Relaxed structures: K2CdSiSe4

A uniaxial stress strained K2CdSiSe4 along [110]. Positive strain is tensile. Indices refer to the conventional cell of the ordered crystal (I-4). The atoms and the rest of the lattice relaxed, so that the only stress is the imposed one.

K2CdSiSe4 (I-4), +0.5% uniaxial strain along [110], relaxed in PBE:
{"group": "C2", "cell": {"a": 10.62, "b": 8.761, "c": 7.541, "beta": 134.72}, "sites": [["Cd", "2a", 0, 0.5007, 0], ["K", "2a", 0, 0.0061, 0], ["K", "2b", 0, 0.7509, 0.5], ["Se", "4c", 0.1563, 0.3836, 0.8658], ["Se", "4c", 0.2107, 0.113, 0.5542], ["Si", "2b", 0, 0.2491, 0.5]]}

K2CdSiSe4 (I-4), +1% uniaxial strain along [110], relaxed in PBE:
{"group": "C2", "cell": {"a": 10.517, "b": 8.802, "c": 7.522, "beta": 134.28}, "sites": [["Cd", "2a", 0, 0.5014, 0], ["K", "2a", 0, 0.018, 0], ["K", "2b", 0, 0.7534, 0.5], ["Se", "4c", 0.157, 0.3797, 0.8658], ["Se", "4c", 0.2118, 0.1102, 0.5549], ["Si", "2b", 0, 0.2472, 0.5]]}

K2CdSiSe4 (I-4), +1.5% uniaxial strain along [110], relaxed in PBE:
{"group": "C2", "cell": {"a": 10.45, "b": 8.811, "c": 7.515, "beta": 133.93}, "sites": [["Cd", "2a", 0, 0.5022, 0], ["K", "2a", 0, 0.0256, 0], ["K", "2b", 0, 0.7549, 0.5], ["Se", "4c", 0.1572, 0.3776, 0.8651], ["Se", "4c", 0.2125, 0.108, 0.5552], ["Si", "2b", 0, 0.2461, 0.5]]}

K2CdSiSe4 (I-4), +1.5% uniaxial strain along [110], other dimensions held, relaxed in PBE:
{"group": "C2", "cell": {"a": 10.664, "b": 8.773, "c": 7.597, "beta": 134.57}, "sites": [["Cd", "2a", 0, 0.501, 0], ["K", "2a", 0, 0.0109, 0], ["K", "2b", 0, 0.7515, 0.5], ["Se", "4c", 0.1543, 0.3831, 0.8626], ["Se", "4c", 0.2103, 0.1109, 0.556], ["Si", "2b", 0, 0.2484, 0.5]]}
